Relaxed structures: Pb2SeS

Biaxial strain was applied to Pb2SeS in the (001) plane. Positive strain is tensile. The atoms and the rest of the lattice relaxed, so that the only stress is the imposed one.

Pb2SeS (P4/mmm), relaxed in TPSS (VASP):
{"group": "P4/mmm", "cell": {"a": 4.3, "c": 6.077}, "sites": [["Pb", "1a", 0, 0, 0], ["Pb", "1d", 0.5, 0.5, 0.5], ["S", "1b", 0, 0, 0.5], ["Se", "1c", 0.5, 0.5, 0]]}

Pb2SeS (P4/mmm), -1.5% biaxial strain in the (001) plane, relaxed in r2SCAN (VASP):
{"group": "P4/mmm", "cell": {"a": 4.237, "c": 6.101}, "sites": [["Pb", "1a", 0, 0, 0], ["Pb", "1d", 0.5, 0.5, 0.5], ["S", "1b", 0, 0, 0.5], ["Se", "1c", 0.5, 0.5, 0]]}

Pb2SeS (P4/mmm), -1.5% biaxial strain in the (001) plane, relaxed in PBEsol (VASP):
{"group": "P4/mmm", "cell": {"a": 4.185, "c": 6.023}, "sites": [["Pb", "1a", 0, 0, 0], ["Pb", "1d", 0.5, 0.5, 0.5], ["S", "1b", 0, 0, 0.5], ["Se", "1c", 0.5, 0.5, 0]]}

Pb2SeS (P4/mmm), -1.5% biaxial strain in the (001) plane, relaxed in LDA (GPAW):
{"group": "P4/mmm", "cell": {"a": 4.138, "c": 5.954}, "sites": [["Pb", "1a", 0, 0, 0], ["Pb", "1d", 0.5, 0.5, 0.5], ["S", "1b", 0, 0, 0.5], ["Se", "1c", 0.5, 0.5, 0]]}

Pb2SeS (P4/mmm), -1.5% biaxial strain in the (001) plane, relaxed in TPSS (VASP):
{"group": "P4/mmm", "cell": {"a": 4.235, "c": 6.097}, "sites": [["Pb", "1a", 0, 0, 0], ["Pb", "1d", 0.5, 0.5, 0.5], ["S", "1b", 0, 0, 0.5], ["Se", "1c", 0.5, 0.5, 0]]}

Pb2SeS (P4/mmm), -0.75% biaxial strain in the (001) plane, relaxed in r2SCAN (VASP):
{"group": "P4/mmm", "cell": {"a": 4.269, "c": 6.089}, "sites": [["Pb", "1a", 0, 0, 0], ["Pb", "1d", 0.5, 0.5, 0.5], ["S", "1b", 0, 0, 0.5], ["Se", "1c", 0.5, 0.5, 0]]}

Pb2SeS (P4/mmm), -0.75% biaxial strain in the (001) plane, relaxed in PBEsol (VASP):
{"group": "P4/mmm", "cell": {"a": 4.217, "c": 6.013}, "sites": [["Pb", "1a", 0, 0, 0], ["Pb", "1d", 0.5, 0.5, 0.5], ["S", "1b", 0, 0, 0.5], ["Se", "1c", 0.5, 0.5, 0]]}

Pb2SeS (P4/mmm), -0.75% biaxial strain in the (001) plane, relaxed in LDA (GPAW):
{"group": "P4/mmm", "cell": {"a": 4.17, "c": 5.945}, "sites": [["Pb", "1a", 0, 0, 0], ["Pb", "1d", 0.5, 0.5, 0.5], ["S", "1b", 0, 0, 0.5], ["Se", "1c", 0.5, 0.5, 0]]}

Pb2SeS (P4/mmm), -0.75% biaxial strain in the (001) plane, relaxed in TPSS (VASP):
{"group": "P4/mmm", "cell": {"a": 4.268, "c": 6.087}, "sites": [["Pb", "1a", 0, 0, 0], ["Pb", "1d", 0.5, 0.5, 0.5], ["S", "1b", 0, 0, 0.5], ["Se", "1c", 0.5, 0.5, 0]]}

Pb2SeS (P4/mmm), +0.75% biaxial strain in the (001) plane, relaxed in r2SCAN (VASP):
{"group": "P4/mmm", "cell": {"a": 4.333, "c": 6.067}, "sites": [["Pb", "1a", 0, 0, 0], ["Pb", "1d", 0.5, 0.5, 0.5], ["S", "1b", 0, 0, 0.5], ["Se", "1c", 0.5, 0.5, 0]]}

Pb2SeS (P4/mmm), +0.75% biaxial strain in the (001) plane, relaxed in PBEsol (VASP):
{"group": "P4/mmm", "cell": {"a": 4.281, "c": 5.995}, "sites": [["Pb", "1a", 0, 0, 0], ["Pb", "1d", 0.5, 0.5, 0.5], ["S", "1b", 0, 0, 0.5], ["Se", "1c", 0.5, 0.5, 0]]}

Pb2SeS (P4/mmm), +0.75% biaxial strain in the (001) plane, relaxed in LDA (GPAW):
{"group": "P4/mmm", "cell": {"a": 4.233, "c": 5.928}, "sites": [["Pb", "1a", 0, 0, 0], ["Pb", "1d", 0.5, 0.5, 0.5], ["S", "1b", 0, 0, 0.5], ["Se", "1c", 0.5, 0.5, 0]]}

Pb2SeS (P4/mmm), +0.75% biaxial strain in the (001) plane, relaxed in TPSS (VASP):
{"group": "P4/mmm", "cell": {"a": 4.332, "c": 6.067}, "sites": [["Pb", "1a", 0, 0, 0], ["Pb", "1d", 0.5, 0.5, 0.5], ["S", "1b", 0, 0, 0.5], ["Se", "1c", 0.5, 0.5, 0]]}

Pb2SeS (P4/mmm), +1.5% biaxial strain in the (001) plane, relaxed in r2SCAN (VASP):
{"group": "P4/mmm", "cell": {"a": 4.366, "c": 6.056}, "sites": [["Pb", "1a", 0, 0, 0], ["Pb", "1d", 0.5, 0.5, 0.5], ["S", "1b", 0, 0, 0.5], ["Se", "1c", 0.5, 0.5, 0]]}

Pb2SeS (P4/mmm), +1.5% biaxial strain in the (001) plane, relaxed in PBEsol (VASP):
{"group": "P4/mmm", "cell": {"a": 4.312, "c": 5.986}, "sites": [["Pb", "1a", 0, 0, 0], ["Pb", "1d", 0.5, 0.5, 0.5], ["S", "1b", 0, 0, 0.5], ["Se", "1c", 0.5, 0.5, 0]]}

Pb2SeS (P4/mmm), +1.5% biaxial strain in the (001) plane, relaxed in LDA (GPAW):
{"group": "P4/mmm", "cell": {"a": 4.264, "c": 5.919}, "sites": [["Pb", "1a", 0, 0, 0], ["Pb", "1d", 0.5, 0.5, 0.5], ["S", "1b", 0, 0, 0.5], ["Se", "1c", 0.5, 0.5, 0]]}

Pb2SeS (P4/mmm), +1.5% biaxial strain in the (001) plane, relaxed in MS2 (GPAW):
{"group": "P4/mmm", "cell": {"a": 4.332, "c": 6.013}, "sites": [["Pb", "1a", 0, 0, 0], ["Pb", "1d", 0.5, 0.5, 0.5], ["S", "1b", 0, 0, 0.5], ["Se", "1c", 0.5, 0.5, 0]]}

Pb2SeS (P4/mmm), +1.5% biaxial strain in the (001) plane, relaxed in TPSS (VASP):
{"group": "P4/mmm", "cell": {"a": 4.364, "c": 6.057}, "sites": [["Pb", "1a", 0, 0, 0], ["Pb", "1d", 0.5, 0.5, 0.5], ["S", "1b", 0, 0, 0.5], ["Se", "1c", 0.5, 0.5, 0]]}

Pb2SeS (P4/mmm), +1.5% biaxial strain in the (001) plane, other dimensions held, relaxed in r2SCAN (VASP):
{"group": "P4/mmm", "cell": {"a": 4.366, "c": 6.079}, "sites": [["Pb", "1a", 0, 0, 0], ["Pb", "1d", 0.5, 0.5, 0.5], ["S", "1b", 0, 0, 0.5], ["Se", "1c", 0.5, 0.5, 0]]}

Pb2SeS (P4/mmm), +1.5% biaxial strain in the (001) plane, other dimensions held, relaxed in PBEsol (VASP):
{"group": "P4/mmm", "cell": {"a": 4.312, "c": 6.004}, "sites": [["Pb", "1a", 0, 0, 0], ["Pb", "1d", 0.5, 0.5, 0.5], ["S", "1b", 0, 0, 0.5], ["Se", "1c", 0.5, 0.5, 0]]}

Pb2SeS (P4/mmm), +1.5% biaxial strain in the (001) plane, other dimensions held, relaxed in LDA (GPAW):
{"group": "P4/mmm", "cell": {"a": 4.264, "c": 5.937}, "sites": [["Pb", "1a", 0, 0, 0], ["Pb", "1d", 0.5, 0.5, 0.5], ["S", "1b", 0, 0, 0.5], ["Se", "1c", 0.5, 0.5, 0]]}

Pb2SeS (P4/mmm), +1.5% biaxial strain in the (001) plane, other dimensions held, relaxed in TPSS (VASP):
{"group": "P4/mmm", "cell": {"a": 4.364, "c": 6.077}, "sites": [["Pb", "1a", 0, 0, 0], ["Pb", "1d", 0.5, 0.5, 0.5], ["S", "1b", 0, 0, 0.5], ["Se", "1c", 0.5, 0.5, 0]]}
